Relaxed structures: RhSn

In RhSn, every Sn atom was replaced by Si or In. Each began in the structure of RhSn, and the atoms and the lattice relaxed within its symmetry.

RhSi (C2/m), relaxed in r2SCAN (VASP):
{"group": "C2/m", "cell": {"a": 8.526, "b": 3.016, "c": 4.165, "beta": 103.76}, "sites": [["Rh", "4i", 0.1143, 0, 0.2976], ["Si", "4i", 0.1206, 0.5, 0.8203]]}

RhSi (C2/m), relaxed in PBEsol (VASP):
{"group": "C2/m", "cell": {"a": 8.532, "b": 2.991, "c": 4.157, "beta": 103.98}, "sites": [["Rh", "4i", 0.114, 0, 0.2989], ["Si", "4i", 0.1215, 0.5, 0.8188]]}

RhIn (C2/m), relaxed in r2SCAN (VASP) (doubtful: two programs disagree under PBEsol):
{"group": "C2/m", "cell": {"a": 9.902, "b": 3.098, "c": 4.573, "beta": 103.85}, "sites": [["In", "4i", 0.1172, 0.5, 0.7974], ["Rh", "4i", 0.122, 0, 0.2992]]}

RhIn (C2/m), relaxed in PBEsol (VASP) (doubtful: two programs disagree under PBEsol):
{"group": "C2/m", "cell": {"a": 9.85, "b": 3.061, "c": 4.569, "beta": 104.91}, "sites": [["In", "4i", 0.1164, 0.5, 0.8007], ["Rh", "4i", 0.1247, 0, 0.3042]]}
